Relaxed structures: In4AlP3Sb2

Films of In4AlP3Sb2 with (010) faces were cut to different thicknesses. Each has the bulk's composition, and bare surfaces. Indices refer to the conventional cell of the ordered crystal (Cm). The in-plane lattice was held at the bulk's, and all atoms relaxed.

The (010) surface of In4AlP3Sb2 (Cm), 4.3 Å film, relaxed in PBEsol:
20
Lattice="21.5258 0 0 -0.0197 6.0018 0 0 0 15.1313" pbc="T T F"
Sb 12.931 1.757 5.888
Sb 21.409 1.779 6.073
P 8.521 1.59 6.411
P 4.351 1.768 6.385
P 17.342 1.796 6.406
In 10.638 2.685 7.248
In 15.174 2.827 7.196
In 2.216 2.734 7.346
In 6.48 2.763 7.302
Al 19.258 2.806 7.274
In 12.969 5.735 7.785
In 17.233 5.764 7.829
In 21.391 5.686 7.883
In 4.401 5.828 7.935
Al 8.485 5.807 7.857
P 19.274 4.591 8.721
P 6.569 4.797 8.725
P 15.104 4.769 8.747
Sb 10.636 4.78 9.059
Sb 2.158 4.758 9.243

The (010) surface of In4AlP3Sb2 (Cm), 6.4 Å film, relaxed in PBEsol:
30
Lattice="21.5258 0 0 -0.0197 6.0018 0 0 0 17.2626" pbc="T T F"
Sb 13.014 1.407 6.011
Sb 21.3 1.476 6.047
P 4.431 1.521 6.308
P 17.362 1.582 6.41
P 8.449 1.374 6.48
In 10.616 2.619 6.849
In 2.224 2.659 6.79
In 6.461 2.869 6.938
In 15.239 2.864 6.891
Al 19.234 2.822 7.023
In 13.093 0.236 8.631
In 21.26 0.233 8.631
In 17.284 0.264 8.631
In 4.505 0.378 8.631
Al 8.415 0.351 8.631
P 19.251 4.56 8.631
P 15.171 4.732 8.631
Sb 2.152 4.779 8.631
P 6.54 4.804 8.631
Sb 10.621 4.797 8.631
Al 19.234 2.822 10.239
In 6.461 2.869 10.325
In 10.616 2.619 10.413
In 15.239 2.864 10.372
In 2.224 2.659 10.472
P 8.449 1.374 10.782
P 17.362 1.582 10.852
P 4.431 1.521 10.955
Sb 21.3 1.476 11.215
Sb 13.014 1.407 11.251

The (010) surface of In4AlP3Sb2 (Cm), 8.5 Å film, relaxed in PBEsol:
40
Lattice="21.5258 0 0 -0.0197 6.0018 0 0 0 19.3938" pbc="T T F"
Sb 13.032 1.453 5.915
Sb 21.269 1.515 6.024
P 4.456 1.522 6.281
P 8.429 1.348 6.472
P 17.374 1.592 6.459
In 10.617 2.523 6.916
In 2.228 2.555 6.885
In 15.229 2.796 7.047
In 6.467 2.82 7.064
Al 19.238 2.769 7.208
In 13.07 0.073 8.391
In 21.29 0.063 8.455
Al 8.43 0.239 8.542
In 4.498 0.256 8.495
In 17.277 0.179 8.572
Sb 10.6 4.704 8.624
Sb 2.177 4.673 8.674
P 6.549 4.737 8.704
P 15.174 4.685 8.721
P 19.234 4.511 8.79
P 8.481 1.51 10.604
P 4.421 1.684 10.673
Sb 12.949 1.672 10.72
P 17.322 1.736 10.69
Sb 21.373 1.704 10.77
In 6.504 3.18 10.822
In 10.517 3.064 10.938
Al 19.183 3.24 10.851
In 15.251 3.257 10.898
In 2.297 3.074 11.003
Al 8.465 5.77 12.186
In 4.456 5.797 12.346
In 17.221 5.821 12.329
In 21.37 5.524 12.478
In 12.981 5.556 12.509
P 19.182 4.349 12.922
P 6.601 4.593 12.934
P 15.209 4.523 13.113
Sb 10.497 4.516 13.37
Sb 2.259 4.454 13.479
